Relaxed structures: BaMgF4

The outermost plane of F on both faces of a (010) film of BaMgF4 was replaced by H or Cl. The film has 12 atoms in its cell. They relaxed, at the in-plane lattice that an earlier step gave it.

A (010) film of BaMgF4, about 7 Å thick, relaxed in PBEsol (VASP):
12
Lattice="5.7182 0 0 0 4.1443 0 0 0 18.3759" pbc="T T F"
F 2.914 2.072 6.577
F 5.663 2.072 6.577
Ba 4.289 0 7.377
Mg 1.43 2.072 7.788
F 1.43 0 8.017
F 0 2.072 9.188
F 2.859 2.072 9.188
F 4.289 0 10.358
Mg 4.289 2.072 10.588
Ba 1.43 0 10.999
F 0.055 2.072 11.799
F 2.804 2.072 11.799

A (010) film of BaMgF4, about 7 Å thick, relaxed in r2SCAN (our DFT code):
12
Lattice="5.7182 0 0 0 4.1443 0 0 0 18.3759" pbc="T T F"
F 2.895 2.072 6.568
F 5.682 2.072 6.568
Ba 4.289 0 7.369
Mg 1.43 2.072 7.789
F 1.43 0 8.017
F 0 2.072 9.188
F 2.859 2.072 9.188
F 4.289 0 10.359
Mg 4.289 2.072 10.587
Ba 1.43 0 11.007
F 0.036 2.072 11.807
F 2.823 2.072 11.807

A (010) film of BaMgF4, about 7 Å thick, relaxed in OFR2 (VASP):
12
Lattice="5.7182 0 0 0 4.1443 0 0 0 18.3759" pbc="T T F"
F 2.909 2.072 6.594
F 5.668 2.072 6.594
Ba 4.289 0 7.395
Mg 1.43 2.072 7.797
F 1.43 0 8.034
F 0 2.072 9.188
F 2.859 2.072 9.188
F 4.289 0 10.342
Mg 4.289 2.072 10.579
Ba 1.43 0 10.981
F 0.05 2.072 11.782
F 2.809 2.072 11.782

A (010) film of BaMgF4, about 7 Å thick, with H for the outermost F, relaxed in PBEsol (VASP):
12
Lattice="5.7182 0 0 0 4.1443 0 0 0 18.2253" pbc="T T F"
H 2.943 2.072 6.526
H 5.635 2.072 6.526
Ba 4.289 0 7.454
Mg 1.43 2.072 7.624
F 1.43 0 7.952
F 0 2.072 9.113
F 2.859 2.072 9.113
F 4.289 0 10.273
Mg 4.289 2.072 10.601
Ba 1.43 0 10.771
H 0.084 2.072 11.699
H 2.775 2.072 11.699

A (010) film of BaMgF4, about 7 Å thick, with H for the outermost F, relaxed in r2SCAN (our DFT code):
12
Lattice="5.7182 0 0 0 4.1443 0 0 0 18.2253" pbc="T T F"
H 2.91 2.072 6.511
H 5.667 2.072 6.511
Ba 4.289 0 7.421
Mg 1.43 2.072 7.635
F 1.43 0 7.954
F 0 2.072 9.113
F 2.859 2.072 9.113
F 4.289 0 10.271
Mg 4.289 2.072 10.59
Ba 1.43 0 10.804
H 0.051 2.072 11.714
H 2.808 2.072 11.714

A (010) film of BaMgF4, about 7 Å thick, with Cl for the outermost F, relaxed in PBEsol (VASP):
12
Lattice="5.7182 0 0 0 4.1443 0 0 0 18.2253" pbc="T T F"
Cl 0.001 2.072 5.888
Cl 2.858 2.072 5.888
Ba 4.289 0 7.385
Mg 1.43 2.072 7.736
F 1.43 0 8.043
F 0 2.072 9.113
F 2.859 2.072 9.113
F 4.289 0 10.182
Mg 4.289 2.072 10.489
Ba 1.43 0 10.84
Cl 2.86 2.072 12.337
Cl 5.718 2.072 12.337

A (010) film of BaMgF4, about 7 Å thick, with Cl for the outermost F, relaxed in r2SCAN (our DFT code):
12
Lattice="5.7182 0 0 0 4.1443 0 0 0 18.2253" pbc="T T F"
Cl 0.006 2.072 5.868
Cl 2.854 2.072 5.868
Ba 4.289 0 7.388
Mg 1.43 2.072 7.722
F 1.43 0 8.03
F 0 2.072 9.113
F 2.859 2.072 9.113
F 4.289 0 10.195
Mg 4.289 2.072 10.503
Ba 1.43 0 10.838
Cl 2.865 2.072 12.357
Cl 5.713 2.072 12.357
